Crystal record: TiCrI6 (R3)

The starting structure is that of CrBr3 (R-3), with half of the Cr replaced by Ti and Br replaced by I in one ordered arrangement.

How was it computed?
The geometry is from PBE+D3(BJ) (our DFT code, 420 eV cutoff) under symmetry constraints.

Computing times, on virtual CPUs of a shared Intel Xeon (Granite Rapids) server
Method | k-points | One run
PBE+D3(BJ) (our DFT code) | 4×4×4 | 46 s on 6 CPUs
r2SCAN+rVV10 (our DFT code) | 4×4×4 | 6.9 min on 1 CPU
One run is the wall time to compute the 8-atom cell from scratch, at fixed geometry with those k-points, plus any analysis of its bands, orbitals and charges, which differs between methods.

PBE+D3(BJ) often misses the gap of magnetic compounds like this one. The formation energy's elemental references include the I2 molecule. Bulk TiCrI6 was computed with parallel spins. At its relaxed geometry under PBE+D3(BJ), the lower of two antiparallel starts ends within 15 meV per magnetic atom, so the true order is left open.

Where are the atoms?
The crystal is trigonal (R3). Its primitive cell in extended XYZ format, in Å:
8
Lattice="3.4381 1.985 6.5159 -3.4381 1.985 6.5159 0 -3.97 6.5159" pbc="T T T"
Ti 0 0 16.296
Cr 0 0 3.255
I -1.207 2.031 11.355
I 2.363 0.03 11.355
I -1.155 -2.061 11.355
I -2.374 0.02 8.192
I 1.204 2.046 8.192
I 1.17 -2.066 8.192

Ti has 6 I at 2.77 Å; Cr has 6 I at 2.74 Å.

What does the calculation predict?
Formation energy (eV/atom): PBE+D3(BJ) gives −0.928
Spin moment per atom (μB): PBE+D3(BJ) gives 0.50
Volume per atom (Å³): PBE+D3(BJ) gives 33.35

It has no band gap in PBE+D3(BJ). Local-orbital LDA in the program CP2K has no result, as it didn't converge within the allowed steps. The hybrid PBE0 in our DFT code has no result, as its electronic state failed the program's own checks.